Relaxed structures: Ag3Sn

Superlattices of Ag3Sn and Au3Sn were built with (100) interfaces. Each has n planes of Ag and then n of Au, and n was varied. Each stands free: its atoms and lattice relaxed, so the two kinds of layer share one in-plane lattice. The two pure crystals are given unstrained, in the same structure.

Ag3Sn (Imm2), relaxed in r2SCAN (VASP):
{"group": "Imm2", "cell": {"a": 3.152, "b": 9.45, "c": 5.113}, "sites": [["Ag", "2a", 0, 0, 0.0042], ["Ag", "4d", 0, 0.2546, 0.339], ["Sn", "2b", 0, 0.5, 0.9956]]}

Ag3Sn (Imm2), relaxed in PBEsol (VASP):
{"group": "Imm2", "cell": {"a": 3.11, "b": 9.339, "c": 5.045}, "sites": [["Ag", "2a", 0, 0, 0.9966], ["Ag", "4d", 0, 0.2547, 0.6602], ["Sn", "2b", 0, 0.5, 0.0051]]}

Ag3Sn (Imm2), relaxed in WC (SIESTA):
{"group": "Imm2", "cell": {"a": 3.107, "b": 9.409, "c": 5.045}, "sites": [["Ag", "2a", 0, 0, 0.0029], ["Ag", "4d", 0, 0.2566, 0.3413], ["Sn", "2b", 0, 0.5, 0.9924]]}

Ag3Au3Sn2 (Pmm2), 1 + 1 superlattice, relaxed in r2SCAN (VASP):
{"group": "Pmm2", "cell": {"a": 3.234, "b": 9.359, "c": 5.059}, "sites": [["Ag", "1d", 0.5, 0.5, 0.4791], ["Ag", "2h", 0.5, 0.2424, 0.1597], ["Au", "1a", 0, 0, 0.0094], ["Au", "2g", 0, 0.2578, 0.6586], ["Sn", "1b", 0, 0.5, 0.9921], ["Sn", "1c", 0.5, 0, 0.5269]]}

Ag3Au3Sn2 (Pmm2), 1 + 1 superlattice, relaxed in PBEsol (VASP):
{"group": "Pmm2", "cell": {"a": 3.18, "b": 9.281, "c": 5.003}, "sites": [["Ag", "1d", 0.5, 0.5, 0.4853], ["Ag", "2h", 0.5, 0.2432, 0.1581], ["Au", "1a", 0, 0, 0.0072], ["Au", "2g", 0, 0.2577, 0.6577], ["Sn", "1b", 0, 0.5, 0.9986], ["Sn", "1c", 0.5, 0, 0.5215]]}

Ag3Au3Sn2 (Pmm2), 1 + 1 superlattice, relaxed in WC (SIESTA):
{"group": "Pmm2", "cell": {"a": 3.159, "b": 9.394, "c": 4.999}, "sites": [["Ag", "1d", 0.5, 0.5, 0.488], ["Ag", "2h", 0.5, 0.2425, 0.1562], ["Au", "1a", 0, 0, 0.0096], ["Au", "2g", 0, 0.2584, 0.6554], ["Sn", "1b", 0, 0.5, 0.0007], ["Sn", "1c", 0.5, 0, 0.5227]]}

Ag3Au3Sn2 (Pmn21), 2 + 2 superlattice, relaxed in PBEsol (VASP):
{"group": "Pmn2_1", "cell": {"a": 9.305, "b": 6.366, "c": 4.982}, "sites": [["Ag", "2a", 0, 0.3755, 0.9935], ["Ag", "4b", 0.243, 0.623, 0.1561], ["Au", "2a", 0, 0.8759, 0], ["Au", "4b", 0.2432, 0.1324, 0.1592], ["Sn", "2a", 0, 0.1228, 0.5067], ["Sn", "2a", 0, 0.6282, 0.5135]]}

Au3Sn (Imm2), relaxed in PBEsol (VASP):
{"group": "Imm2", "cell": {"a": 3.486, "b": 9.108, "c": 4.725}, "sites": [["Au", "2a", 0, 0, 0.0002], ["Au", "4d", 0, 0.2619, 0.3529], ["Sn", "2b", 0, 0.5, 0.972]]}
